Relaxed structures: Ag2HgGeSe2Te2

A uniaxial stress strained Ag2HgGeSe2Te2 along [100]. Positive strain is tensile. Indices refer to the conventional cell of the ordered crystal (Fmm2). The atoms and the rest of the lattice relaxed, so that the only stress is the imposed one.

Ag2HgGeSe2Te2 (Fmm2), relaxed in SG4 (VASP):
{"group": "Fmm2", "cell": {"a": 8.561, "b": 8.792, "c": 12.101}, "sites": [["Ag", "8b", 0.25, 0.25, 0.0016], ["Ge", "4a", 0, 0, 0.7291], ["Hg", "4a", 0, 0, 0.2387], ["Se", "8d", 0.2294, 0, 0.6132], ["Te", "8c", 0, 0.2318, 0.863]]}

Ag2HgGeSe2Te2 (Fmm2), relaxed in r2SCAN+D3(BJ)-ATM (our DFT code):
{"group": "Fmm2", "cell": {"a": 8.585, "b": 8.828, "c": 12.245}, "sites": [["Ag", "8b", 0.25, 0.25, 0.0016], ["Ge", "4a", 0, 0, 0.7282], ["Hg", "4a", 0, 0, 0.2406], ["Se", "8d", 0.2277, 0, 0.615], ["Te", "8c", 0, 0.23, 0.8607]]}

Ag2HgGeSe2Te2 (Fmm2), relaxed in HSE06 (our DFT code):
{"group": "Fmm2", "cell": {"a": 8.647, "b": 8.803, "c": 12.437}, "sites": [["Ag", "8b", 0.25, 0.25, 0.0001], ["Ge", "4a", 0, 0, 0.7262], ["Hg", "4a", 0, 0, 0.2448], ["Se", "8d", 0.2275, 0, 0.6172], ["Te", "8c", 0, 0.2278, 0.8588]]}

Ag2HgGeSe2Te2 (Fmm2), -3% uniaxial strain along [100], relaxed in r2SCAN (our DFT code):
{"group": "Fmm2", "cell": {"a": 8.381, "b": 8.859, "c": 12.562}, "sites": [["Ag", "8b", 0.25, 0.25, 0.0034], ["Ge", "4a", 0, 0, 0.7289], ["Hg", "4a", 0, 0, 0.2414], ["Se", "8d", 0.2292, 0, 0.6145], ["Te", "8c", 0, 0.2296, 0.8585]]}

Ag2HgGeSe2Te2 (Fmm2), -3% uniaxial strain along [100], relaxed in PBEsol (our DFT code):
{"group": "Fmm2", "cell": {"a": 8.318, "b": 8.782, "c": 12.372}, "sites": [["Ag", "8b", 0.25, 0.25, 0.0037], ["Ge", "4a", 0, 0, 0.7304], ["Hg", "4a", 0, 0, 0.2386], ["Se", "8d", 0.2313, 0, 0.6124], ["Te", "8c", 0, 0.2326, 0.8611]]}

Ag2HgGeSe2Te2 (Fmm2), -3% uniaxial strain along [100], relaxed in SG4 (VASP):
{"group": "Fmm2", "cell": {"a": 8.305, "b": 8.788, "c": 12.37}, "sites": [["Ag", "8b", 0.25, 0.25, 0.0039], ["Ge", "4a", 0, 0, 0.7301], ["Hg", "4a", 0, 0, 0.2393], ["Se", "8d", 0.231, 0, 0.6123], ["Te", "8c", 0, 0.2317, 0.8608]]}

Ag2HgGeSe2Te2 (Fmm2), -3% uniaxial strain along [100], relaxed in r2SCAN+D3(BJ)-ATM (our DFT code):
{"group": "Fmm2", "cell": {"a": 8.328, "b": 8.825, "c": 12.509}, "sites": [["Ag", "8b", 0.25, 0.25, 0.0038], ["Ge", "4a", 0, 0, 0.729], ["Hg", "4a", 0, 0, 0.2412], ["Se", "8d", 0.2297, 0, 0.6141], ["Te", "8c", 0, 0.2298, 0.8586]]}

Ag2HgGeSe2Te2 (Fmm2), -3% uniaxial strain along [100], relaxed in HSE06 (our DFT code):
{"group": "Fmm2", "cell": {"a": 8.386, "b": 8.801, "c": 12.677}, "sites": [["Ag", "8b", 0.25, 0.25, 0.0024], ["Ge", "4a", 0, 0, 0.7283], ["Hg", "4a", 0, 0, 0.2429], ["Se", "8d", 0.2292, 0, 0.6167], ["Te", "8c", 0, 0.2284, 0.8569]]}

Ag2HgGeSe2Te2 (Fmm2), -3% uniaxial strain along [100], relaxed in LDA (CP2K):
{"group": "Fmm2", "cell": {"a": 8.24, "b": 8.727, "c": 12.304}, "sites": [["Ag", "8b", 0.25, 0.25, 0.0049], ["Ge", "4a", 0, 0, 0.7308], ["Hg", "4a", 0, 0, 0.2366], ["Se", "8d", 0.2308, 0, 0.6123], ["Te", "8c", 0, 0.2328, 0.8607]]}

Ag2HgGeSe2Te2 (Fmm2), -1.5% uniaxial strain along [100], relaxed in r2SCAN (our DFT code):
{"group": "Fmm2", "cell": {"a": 8.511, "b": 8.86, "c": 12.434}, "sites": [["Ag", "8b", 0.25, 0.25, 0.0023], ["Ge", "4a", 0, 0, 0.7285], ["Hg", "4a", 0, 0, 0.2411], ["Se", "8d", 0.2282, 0, 0.6149], ["Te", "8c", 0, 0.2297, 0.8596]]}

Ag2HgGeSe2Te2 (Fmm2), -1.5% uniaxial strain along [100], relaxed in PBEsol (our DFT code):
{"group": "Fmm2", "cell": {"a": 8.447, "b": 8.783, "c": 12.241}, "sites": [["Ag", "8b", 0.25, 0.25, 0.0026], ["Ge", "4a", 0, 0, 0.73], ["Hg", "4a", 0, 0, 0.2382], ["Se", "8d", 0.2305, 0, 0.6128], ["Te", "8c", 0, 0.2326, 0.8621]]}

Ag2HgGeSe2Te2 (Fmm2), -1.5% uniaxial strain along [100], relaxed in SG4 (VASP):
{"group": "Fmm2", "cell": {"a": 8.433, "b": 8.789, "c": 12.238}, "sites": [["Ag", "8b", 0.25, 0.25, 0.0028], ["Ge", "4a", 0, 0, 0.7297], ["Hg", "4a", 0, 0, 0.2388], ["Se", "8d", 0.2301, 0, 0.6128], ["Te", "8c", 0, 0.2319, 0.8619]]}

Ag2HgGeSe2Te2 (Fmm2), -1.5% uniaxial strain along [100], relaxed in r2SCAN+D3(BJ)-ATM (our DFT code):
{"group": "Fmm2", "cell": {"a": 8.457, "b": 8.825, "c": 12.38}, "sites": [["Ag", "8b", 0.25, 0.25, 0.0027], ["Ge", "4a", 0, 0, 0.7288], ["Hg", "4a", 0, 0, 0.2406], ["Se", "8d", 0.2286, 0, 0.6146], ["Te", "8c", 0, 0.2301, 0.8596]]}

Ag2HgGeSe2Te2 (Fmm2), -1.5% uniaxial strain along [100], relaxed in HSE06 (our DFT code):
{"group": "Fmm2", "cell": {"a": 8.516, "b": 8.8, "c": 12.559}, "sites": [["Ag", "8b", 0.25, 0.25, 0.0013], ["Ge", "4a", 0, 0, 0.7273], ["Hg", "4a", 0, 0, 0.2438], ["Se", "8d", 0.2284, 0, 0.617], ["Te", "8c", 0, 0.2281, 0.8578]]}

Ag2HgGeSe2Te2 (Fmm2), -1.5% uniaxial strain along [100], relaxed in LDA (CP2K):
{"group": "Fmm2", "cell": {"a": 8.368, "b": 8.727, "c": 12.175}, "sites": [["Ag", "8b", 0.25, 0.25, 0.0039], ["Ge", "4a", 0, 0, 0.7306], ["Hg", "4a", 0, 0, 0.2358], ["Se", "8d", 0.23, 0, 0.6128], ["Te", "8c", 0, 0.2331, 0.8617]]}

Ag2HgGeSe2Te2 (Fmm2), +1.5% uniaxial strain along [100], relaxed in r2SCAN (our DFT code):
{"group": "Fmm2", "cell": {"a": 8.77, "b": 8.867, "c": 12.166}, "sites": [["Ag", "8b", 0.25, 0.25, 0.4999], ["Ge", "4a", 0, 0, 0.7266], ["Hg", "4a", 0, 0, 0.2425], ["Se", "8d", 0.2264, 0, 0.6156], ["Te", "8c", 0, 0.2291, 0.8616]]}

Ag2HgGeSe2Te2 (Fmm2), +1.5% uniaxial strain along [100], relaxed in PBEsol (our DFT code):
{"group": "Fmm2", "cell": {"a": 8.704, "b": 8.793, "c": 11.962}, "sites": [["Ag", "8b", 0.25, 0.25, 0.0002], ["Ge", "4a", 0, 0, 0.7285], ["Hg", "4a", 0, 0, 0.2384], ["Se", "8d", 0.2292, 0, 0.6137], ["Te", "8c", 0, 0.2322, 0.8643]]}

Ag2HgGeSe2Te2 (Fmm2), +1.5% uniaxial strain along [100], relaxed in SG4 (VASP):
{"group": "Fmm2", "cell": {"a": 8.69, "b": 8.797, "c": 11.958}, "sites": [["Ag", "8b", 0.25, 0.25, 0.0004], ["Ge", "4a", 0, 0, 0.7282], ["Hg", "4a", 0, 0, 0.239], ["Se", "8d", 0.2288, 0, 0.6136], ["Te", "8c", 0, 0.2314, 0.8641]]}

Ag2HgGeSe2Te2 (Fmm2), +1.5% uniaxial strain along [100], relaxed in r2SCAN+D3(BJ)-ATM (our DFT code):
{"group": "Fmm2", "cell": {"a": 8.714, "b": 8.832, "c": 12.104}, "sites": [["Ag", "8b", 0.25, 0.25, 0.0004], ["Ge", "4a", 0, 0, 0.7272], ["Hg", "4a", 0, 0, 0.2414], ["Se", "8d", 0.2269, 0, 0.6153], ["Te", "8c", 0, 0.2296, 0.8617]]}

Ag2HgGeSe2Te2 (Fmm2), +1.5% uniaxial strain along [100], relaxed in HSE06 (our DFT code):
{"group": "Fmm2", "cell": {"a": 8.775, "b": 8.819, "c": 12.307}, "sites": [["Ag", "8b", 0.25, 0.25, 0.499], ["Ge", "4a", 0, 0, 0.7257], ["Hg", "4a", 0, 0, 0.2449], ["Se", "8d", 0.2262, 0, 0.6175], ["Te", "8c", 0, 0.228, 0.8599]]}

Ag2HgGeSe2Te2 (Fmm2), +1.5% uniaxial strain along [100], relaxed in LDA (CP2K):
{"group": "Fmm2", "cell": {"a": 8.622, "b": 8.733, "c": 11.904}, "sites": [["Ag", "8b", 0.25, 0.25, 0.0017], ["Ge", "4a", 0, 0, 0.7294], ["Hg", "4a", 0, 0, 0.2352], ["Se", "8d", 0.2288, 0, 0.6138], ["Te", "8c", 0, 0.2329, 0.8639]]}

Ag2HgGeSe2Te2 (Fmm2), +3% uniaxial strain along [100], relaxed in r2SCAN (our DFT code):
{"group": "Fmm2", "cell": {"a": 8.87, "b": 8.9, "c": 12.025}, "sites": [["Ag", "8b", 0.25, 0.25, 0.0013], ["Ge", "4a", 0, 0, 0.2752], ["Hg", "4a", 0, 0, 0.7554], ["Se", "8c", 0, 0.2256, 0.3843], ["Te", "8d", 0.2281, 0, 0.1375]]}

Ag2HgGeSe2Te2 (Fmm2), +3% uniaxial strain along [100], relaxed in PBEsol (our DFT code):
{"group": "Fmm2", "cell": {"a": 8.8, "b": 8.833, "c": 11.816}, "sites": [["Ag", "8b", 0.25, 0.25, 0.001], ["Ge", "4a", 0, 0, 0.2726], ["Hg", "4a", 0, 0, 0.761], ["Se", "8c", 0, 0.2285, 0.386], ["Te", "8d", 0.2317, 0, 0.1346]]}

Ag2HgGeSe2Te2 (Fmm2), +3% uniaxial strain along [100], relaxed in SG4 (VASP):
{"group": "Fmm2", "cell": {"a": 8.805, "b": 8.818, "c": 11.808}, "sites": [["Ag", "8b", 0.25, 0.25, 0.0008], ["Ge", "4a", 0, 0, 0.273], ["Hg", "4a", 0, 0, 0.7603], ["Se", "8c", 0, 0.2281, 0.3861], ["Te", "8d", 0.2309, 0, 0.1348]]}

Ag2HgGeSe2Te2 (Fmm2), +3% uniaxial strain along [100], relaxed in r2SCAN+D3(BJ)-ATM (our DFT code):
{"group": "Fmm2", "cell": {"a": 8.838, "b": 8.843, "c": 11.959}, "sites": [["Ag", "8b", 0.25, 0.25, 0.0009], ["Ge", "4a", 0, 0, 0.2743], ["Hg", "4a", 0, 0, 0.7571], ["Se", "8c", 0, 0.2261, 0.3844], ["Te", "8d", 0.2289, 0, 0.1373]]}

Ag2HgGeSe2Te2 (Fmm2), +3% uniaxial strain along [100], relaxed in HSE06 (our DFT code):
{"group": "Fmm2", "cell": {"a": 8.829, "b": 8.905, "c": 12.177}, "sites": [["Ag", "8b", 0.25, 0.25, 0.0023], ["Ge", "4a", 0, 0, 0.2755], ["Hg", "4a", 0, 0, 0.7537], ["Se", "8c", 0, 0.2251, 0.3823], ["Te", "8d", 0.2275, 0, 0.1392]]}

Ag2HgGeSe2Te2 (Fmm2), +3% uniaxial strain along [100], relaxed in LDA (CP2K):
{"group": "Fmm2", "cell": {"a": 8.741, "b": 8.75, "c": 11.756}, "sites": [["Ag", "8b", 0.25, 0.25, 0.4993], ["Ge", "4a", 0, 0, 0.2715], ["Hg", "4a", 0, 0, 0.7646], ["Se", "8c", 0, 0.2282, 0.3859], ["Te", "8d", 0.2326, 0, 0.1351]]}

Ag2HgGeSe2Te2 (Fmm2), +3% uniaxial strain along [100], other dimensions held, relaxed in r2SCAN (our DFT code):
{"group": "Fmm2", "cell": {"a": 8.863, "b": 8.9, "c": 12.301}, "sites": [["Ag", "8b", 0.25, 0.25, 0.0017], ["Ge", "4a", 0, 0, 0.2753], ["Hg", "4a", 0, 0, 0.7543], ["Se", "8c", 0, 0.2252, 0.3835], ["Te", "8d", 0.2276, 0, 0.1383]]}

Ag2HgGeSe2Te2 (Fmm2), +3% uniaxial strain along [100], other dimensions held, relaxed in PBEsol (our DFT code):
{"group": "Fmm2", "cell": {"a": 8.787, "b": 8.833, "c": 12.104}, "sites": [["Ag", "8b", 0.25, 0.25, 0.0015], ["Ge", "4a", 0, 0, 0.2725], ["Hg", "4a", 0, 0, 0.7602], ["Se", "8c", 0, 0.2282, 0.3853], ["Te", "8d", 0.2313, 0, 0.1352]]}

Ag2HgGeSe2Te2 (Fmm2), +3% uniaxial strain along [100], other dimensions held, relaxed in SG4 (VASP):
{"group": "Fmm2", "cell": {"a": 8.792, "b": 8.818, "c": 12.101}, "sites": [["Ag", "8b", 0.25, 0.25, 0.0014], ["Ge", "4a", 0, 0, 0.2729], ["Hg", "4a", 0, 0, 0.7595], ["Se", "8c", 0, 0.2278, 0.3853], ["Te", "8d", 0.2305, 0, 0.1355]]}

Ag2HgGeSe2Te2 (Fmm2), +3% uniaxial strain along [100], other dimensions held, relaxed in r2SCAN+D3(BJ)-ATM (our DFT code):
{"group": "Fmm2", "cell": {"a": 8.829, "b": 8.843, "c": 12.243}, "sites": [["Ag", "8b", 0.25, 0.25, 0.0013], ["Ge", "4a", 0, 0, 0.2743], ["Hg", "4a", 0, 0, 0.7564], ["Se", "8c", 0, 0.2258, 0.3836], ["Te", "8d", 0.2285, 0, 0.1381]]}

Ag2HgGeSe2Te2 (Fmm2), +3% uniaxial strain along [100], other dimensions held, relaxed in HSE06 (our DFT code):
{"group": "Fmm2", "cell": {"a": 8.804, "b": 8.905, "c": 12.436}, "sites": [["Ag", "8b", 0.25, 0.25, 0.0027], ["Ge", "4a", 0, 0, 0.2754], ["Hg", "4a", 0, 0, 0.7533], ["Se", "8c", 0, 0.2247, 0.3814], ["Te", "8d", 0.2271, 0, 0.1399]]}

Ag2HgGeSe2Te2 (Fmm2), +3% uniaxial strain along [100], other dimensions held, relaxed in LDA (CP2K):
{"group": "Fmm2", "cell": {"a": 8.729, "b": 8.75, "c": 12.041}, "sites": [["Ag", "8b", 0.25, 0.25, 0.4998], ["Ge", "4a", 0, 0, 0.2715], ["Hg", "4a", 0, 0, 0.7639], ["Se", "8c", 0, 0.2281, 0.3853], ["Te", "8d", 0.2323, 0, 0.1355]]}
